Relaxed structures: TiSe2

A uniaxial stress strained TiSe2 along [1-100]. Positive strain is tensile. The atoms and the rest of the lattice relaxed, so that the only stress is the imposed one.

TiSe2 (P-3m1), relaxed in vdW-DF (SIESTA):
{"group": "P-3m1", "cell": {"a": 3.633, "c": 6.433}, "sites": [["Se", "2d", "1/3", "2/3", 0.2411], ["Ti", "1a", 0, 0, 0]]}

TiSe2 (P-3m1), -1.5% uniaxial strain along [1-100], relaxed in r2SCAN+D3(BJ) (VASP):
{"group": "C2/m", "cell": {"a": 6.035, "b": 3.549, "c": 6.051, "beta": 90.35}, "sites": [["Se", "4i", 0.1669, 0.5, 0.2527], ["Ti", "2a", 0, 0, 0]]}

TiSe2 (P-3m1), -1.5% uniaxial strain along [1-100], relaxed in rev-vdW-DF2 (VASP):
{"group": "C2/m", "cell": {"a": 6.005, "b": 3.531, "c": 6.01, "beta": 90.35}, "sites": [["Se", "4i", 0.1668, 0.5, 0.2591], ["Ti", "2a", 0, 0, 0]]}

TiSe2 (P-3m1), -1.5% uniaxial strain along [1-100], relaxed in vdW-DF (SIESTA):
{"group": "C2/m", "cell": {"a": 6.199, "b": 3.646, "c": 6.459, "beta": 90.35}, "sites": [["Se", "4i", 0.1669, 0.5, 0.2415], ["Ti", "2a", 0, 0, 0]]}

TiSe2 (P-3m1), -0.75% uniaxial strain along [1-100], relaxed in r2SCAN+D3(BJ) (VASP):
{"group": "C2/m", "cell": {"a": 6.081, "b": 3.543, "c": 6.04, "beta": 90.17}, "sites": [["Se", "4i", 0.1667, 0.5, 0.2525], ["Ti", "2a", 0, 0, 0]]}

TiSe2 (P-3m1), -0.75% uniaxial strain along [1-100], relaxed in rev-vdW-DF2 (VASP):
{"group": "C2/m", "cell": {"a": 6.05, "b": 3.525, "c": 5.998, "beta": 90.17}, "sites": [["Se", "4i", 0.1667, 0.5, 0.2589], ["Ti", "2a", 0, 0, 0]]}

TiSe2 (P-3m1), -0.75% uniaxial strain along [1-100], relaxed in vdW-DF (SIESTA):
{"group": "C2/m", "cell": {"a": 6.246, "b": 3.639, "c": 6.446, "beta": 90.17}, "sites": [["Se", "4i", 0.1668, 0.5, 0.2413], ["Ti", "2a", 0, 0, 0]]}

TiSe2 (P-3m1), +0.75% uniaxial strain along [1-100], relaxed in r2SCAN+D3(BJ) (VASP):
{"group": "C2/m", "cell": {"a": 6.173, "b": 3.532, "c": 6.015, "beta": 90.15}, "sites": [["Se", "4i", 0.1666, 0.5, 0.7479], ["Ti", "2a", 0, 0, 0]]}

TiSe2 (P-3m1), +0.75% uniaxial strain along [1-100], relaxed in rev-vdW-DF2 (VASP):
{"group": "C2/m", "cell": {"a": 6.142, "b": 3.514, "c": 5.977, "beta": 90.16}, "sites": [["Se", "4i", 0.1667, 0.5, 0.7417], ["Ti", "2a", 0, 0, 0]]}

TiSe2 (P-3m1), +0.75% uniaxial strain along [1-100], relaxed in vdW-DF (SIESTA):
{"group": "C2/m", "cell": {"a": 6.34, "b": 3.628, "c": 6.42, "beta": 90.19}, "sites": [["Se", "4i", 0.1665, 0.5, 0.7591], ["Ti", "2a", 0, 0, 0]]}

TiSe2 (P-3m1), +1.5% uniaxial strain along [1-100], relaxed in r2SCAN+D3(BJ) (VASP):
{"group": "C2/m", "cell": {"a": 6.219, "b": 3.527, "c": 6.001, "beta": 90.3}, "sites": [["Se", "4i", 0.1666, 0.5, 0.748], ["Ti", "2a", 0, 0, 0]]}

TiSe2 (P-3m1), +1.5% uniaxial strain along [1-100], relaxed in rev-vdW-DF2 (VASP):
{"group": "C2/m", "cell": {"a": 6.187, "b": 3.508, "c": 5.966, "beta": 90.3}, "sites": [["Se", "4i", 0.1667, 0.5, 0.7419], ["Ti", "2a", 0, 0, 0]]}

TiSe2 (P-3m1), +1.5% uniaxial strain along [1-100], relaxed in vdW-DF (SIESTA):
{"group": "C2/m", "cell": {"a": 6.387, "b": 3.622, "c": 6.408, "beta": 90.32}, "sites": [["Se", "4i", 0.1664, 0.5, 0.7593], ["Ti", "2a", 0, 0, 0]]}

TiSe2 (P-3m1), +1.5% uniaxial strain along [1-100], other dimensions held, relaxed in r2SCAN+D3(BJ) (VASP):
{"group": "C2/m", "cell": {"a": 6.219, "b": 3.538, "c": 6.029, "beta": 90.0}, "sites": [["Se", "4i", 0.1676, 0.5, 0.7493], ["Ti", "2a", 0, 0, 0]]}

TiSe2 (P-3m1), +1.5% uniaxial strain along [1-100], other dimensions held, relaxed in rev-vdW-DF2 (VASP):
{"group": "C2/m", "cell": {"a": 6.187, "b": 3.519, "c": 5.986, "beta": 90.0}, "sites": [["Se", "4i", 0.1677, 0.5, 0.743], ["Ti", "2a", 0, 0, 0]]}

TiSe2 (P-3m1), +1.5% uniaxial strain along [1-100], other dimensions held, relaxed in vdW-DF (SIESTA):
{"group": "C2/m", "cell": {"a": 6.387, "b": 3.633, "c": 6.431, "beta": 90.0}, "sites": [["Se", "4i", 0.1675, 0.5, 0.7603], ["Ti", "2a", 0, 0, 0]]}
